Zr3Ti3AgIn (R3)

This crystal was derived from Zr6AgIn (Pm-3) by replacing 50% of the Zr by Ti in an ordered pattern.

How was it computed?
Our DFT code relaxed the cell in r2SCAN, with our DFT code's soft PAW datasets, plane waves to 500 eV, Gaussian smearing of 0.1 eV. A copy was also relaxed with the hybrid HSE06 (our DFT code) and PBEsol (our DFT code).

Computing times, on virtual CPUs of a shared Intel Xeon server
Method | k-points | One run
r2SCAN (our DFT code) | 7×7×7 | 2.1 min on 1 CPU
PBEsol (our DFT code) | 7×7×7 | 1.7 min on 1 CPU
r2SCAN+D3(BJ)-ATM (our DFT code) | 7×7×7 | 82 s on 1 CPU
TM (VASP) | 7×7×7 | not given
HSE06 (our DFT code) | 6×6×6 | 1.7 min on 6 CPUs
PBEsol+DMFT (w2dynamics) | 6×6×6 | not given
One run is the wall time to compute the 8-atom cell from scratch, at fixed geometry with those k-points, plus any analysis of its bands, orbitals and charges, which differs between methods. DMFT's k-points and times are for primitive cells, which can have fewer atoms, and one run covers its bands and all the iterations of its loop.

HSE06 tends to make a metal's bands too wide and its moments too large, so a GGA is often nearer to measurement. The density of states is a broadened average over interpolated bands, and can be 20% or more from the value at the Fermi level itself.

What does the calculation predict?
Formation energy (eV/atom): r2SCAN gives −0.095, HSE06 gives −0.042, PBEsol gives −0.123
Volume per atom (Å³): r2SCAN gives 19.59, HSE06 gives 19.63, PBEsol gives 18.92
Bulk modulus (GPa): HSE06 gives 108, PBEsol gives 115
Density of states within 0.4 eV of E_F (states/eV per atom): r2SCAN gives 1.03, HSE06 gives 0.69, PBEsol gives 1.09

It has no band gap in r2SCAN, and the states at the Fermi level are mainly Ti d and Zr d. It has none in HSE06 either. Dynamical mean-field theory (PBEsol+DMFT in w2dynamics; U = 3.7 eV and J = 0.57 eV on Ti d) describes the paramagnet at 600 K. Such results depend on U and J. The paramagnet is a Fermi liquid. It has a mass enhancement of 1.2 and no large unscreened d moment.

What is known of its stability?
At 0 K, r2SCAN finds no imaginary vibration at the zone centre. Its r2SCAN energy of mixing from Zr6AgIn and Ti6AgIn in the Pm-3 structure is +28 meV/atom.

Where are the atoms?
The crystal is trigonal (R3). Its primitive cell in extended XYZ format, in Å:
8
Lattice="5.3917 0.0118 -0.0118 0.0118 5.3917 -0.0118 -0.0118 -0.0118 5.3917" pbc="T T T"
Ti 1.355 0.017 2.738
Ti 2.642 1.355 5.363
Ti 0.017 2.642 4.024
Zr 4.094 0.005 2.729
Zr 2.651 4.094 5.375
Zr 0.005 2.651 1.286
Ag -0.002 -0.002 5.382
In 2.682 2.682 2.698